CuHg2GaSe3S (P1)

This crystal was derived from CuHg2GaSe4 (I-4) by replacing 25% of the Se by S in an ordered pattern.

Method
r2SCAN: meta-GGA DFT (our DFT code), gave the structure
HSE06: hybrid DFT (VASP), at the r2SCAN geometry
PBEsol: plane-wave DFT (our DFT code), relaxed for itself

Computing times, on virtual CPUs of a shared AMD EPYC server
Method | k-points | One run
r2SCAN (our DFT code) | 6×6×6 | 3.6 min on 2 CPUs
PBEsol (our DFT code) | 6×6×6 | 3.4 min on 1 CPU
HSE06 (VASP) | 3×3×3 | not given
One run is the wall time to compute the 8-atom cell from scratch, at fixed geometry with those k-points, plus any analysis of its bands, orbitals and charges, which differs between methods. Semilocal runs correct the energies, forces and stresses of HSE06 (VASP) for a coarse k-mesh, and a single run's time leaves them out.

Spin-orbit coupling is left out of the properties listed below, though the crystal holds Hg. The formation energy's elemental references include the S8 molecule. The HSE06 k-mesh is coarse, which can put its gap about 0.1 eV off.

Structure
data_CuHg2GaSe3S
_symmetry_space_group_name_H-M 'P1'
_symmetry_Int_Tables_number 1
_cell_length_a 5.862
_cell_length_b 5.862
_cell_length_c 7.022
_cell_angle_alpha 114.43
_cell_angle_beta 114.22
_cell_angle_gamma 90.2
loop_
_atom_site_label
_atom_site_fract_x
_atom_site_fract_y
_atom_site_fract_z
Cu1 0.0081 0.9792 0.9838
Ga1 0.2454 0.7498 0.5081
S1 0.1266 0.6618 0.7497
Se1 0.9142 0.8785 0.249
Se2 0.6278 0.089 0.7582
Se3 0.3306 0.3719 0.2468
Hg1 0.4951 0.5102 0.0007
Hg2 0.7522 0.2595 0.5037

Properties
Property | Method and value
Band gap (eV) | r2SCAN gives 0.03, HSE06 gives 0.60, PBEsol gives 0.00
Formation energy (eV/atom) | r2SCAN gives −0.429, PBEsol gives −0.349
Volume per atom (Å³) | r2SCAN gives 24.49, PBEsol gives 23.98
Bulk modulus (GPa) | PBEsol gives 62
Harmonic-mean electron mass (m_e) | HSE06 gives 0.061
Harmonic-mean hole mass (m_e) | HSE06 gives 0.18

The r2SCAN gap is so narrow that the bands may be crossed or inverted.

Stability
At 0 K, r2SCAN finds no imaginary vibration at the zone centre.